Crystal record: CdPbAs2 (Amm2)

CdPbAs2 was derived from CdSiAs2 (I-42d) by rearranging the Si and Cd atoms into a pattern of space group Amm2, then replacing Si by Pb.

Method
VASP relaxed the cell in r2SCAN, with PBE PAW potentials (As, Cd, Pb_d), a 500 eV cutoff, Gaussian smearing of 0.1 eV. That geometry also served for the hybrid HSE06 (VASP). A copy was also relaxed with PBEsol (VASP) and the machine-learned potential PET-OMAD-S.

Computing times, on virtual CPUs of a shared Intel Xeon server
Method | k-points | One run
r2SCAN (VASP) | 5×5×4 | not given
r2SCAN (GPAW) | 5×5×4 | 22 min on 8 CPUs
PBEsol (VASP) | 5×5×4 | not given
LAK (VASP) | 5×5×4 | not given
HSE06 (VASP) | 6×6×4 | not given
PET-OMAD-S | n/a | under 1 s on 1 CPU
One run is the wall time to compute the 16-atom cell from scratch, at fixed geometry with those k-points, plus any analysis of its bands, orbitals and charges, which differs between methods. HSE06 (VASP) takes its exact exchange from every second k-point along each axis.

HSE06 tends to make a metal's bands too wide and its moments too large, so a GGA is often nearer to measurement. The density of states is a broadened average over interpolated bands, and can be 20% or more from the value at the Fermi level itself.

Properties
Method | Formation energy (eV/atom) | Volume per atom (Å³) | Bulk modulus (GPa) | Density of states within 0.4 eV of E_F (states/eV per atom)
r2SCAN | −0.032 | 30.19 | n/a | 0.23
HSE06 | n/a | n/a | n/a | 0.16
PBEsol | 0.103 | 29.63 | n/a | 0.26
PET-OMAD-S | 0.121 | 29.58 | 44 | n/a

It has no band gap in r2SCAN, and the states at the Fermi level are mainly As p. It has none in HSE06 either.

Stability
At 0 K, PET-OMAD-S finds no imaginary vibration at the zone centre.

Structure
{"space_group": "Amm2 (No. 38)", "abc_angstrom": [8.846, 8.785, 12.433], "angles": [90, 90, 90], "sites": [["Pb", "4d", 0, 0.2626, 0.2422], ["Cd", "4e", 0.5, 0.2659, 0.258], ["Pb", "4c", 0.2587, 0, 0.5061], ["Cd", "4c", 0.2544, 0, 0.9909], ["As", "2a", 0, 0, 0.3723], ["As", "2b", 0.5, 0, 0.8817], ["As", "8f", 0.2594, 0.2375, 0.1256], ["As", "2a", 0, 0, 0.8824], ["As", "2b", 0.5, 0, 0.367]]}